Monoclinic NbMo7 from first principles

This crystal was modelled from TiMo7 (C2/m; itself made from Mo by substitution) by replacing Ti by Nb.

Structure relaxed by LDA in the program VASP. Relaxed separately: the machine-learned potential MACE-MPA-0 and r2SCAN (VASP).

Computing times, on virtual CPUs of a shared server
Method | k-points | Work | Runs | Total CPU time
LDA (VASP) | 8×8×7 | 3 cells of 8 atoms, relaxed | 19 | 70 min
r2SCAN (VASP) | 8×8×7 | 3 cells of 8 atoms, relaxed | 9 | 3.1 h
MACE-MPA-0 | n/a | 3 cells of 8 atoms, relaxed, some with phonons and elastic constants | 100 | 1.3 min
This crystal was computed as one of a series. A total includes any relaxation, mostly from another method's geometry, and further runs for band edges, spin states, other properties or references, whose cells and meshes can differ.

The density of states is a broadened average over interpolated bands, and can be 20% or more from the value at the Fermi level itself.

Property | LDA | MACE-MPA-0 | r2SCAN
Formation energy (eV/atom) | −0.051 | −0.047 | n/a
Volume per atom (Å³) | 15.35 | 16.00 | 15.98
Bulk modulus (GPa) | n/a | 303 | n/a
Density of states at E_F (states/eV per atom) | 0.57 | n/a | 0.52
Highest phonon at Γ (cm⁻¹) | n/a | 258 | n/a

It has no band gap in LDA, and the states at the Fermi level are mainly Mo d.

At 0 K, local-orbital RPBE in the program SIESTA finds no imaginary vibration at the zone centre.

The crystal is monoclinic, C2/m (No. 12), with a = 5.431 Å, b = 8.858 Å, c = 5.414 Å, β = 109.5°. Its sites are Nb 2a (0, 0, 0); Mo 8j (0.251, 0.251, 0.251), 2c (0, 0, 1/2), 2d (0, 1/2, 1/2), 2b (0, 1/2, 0).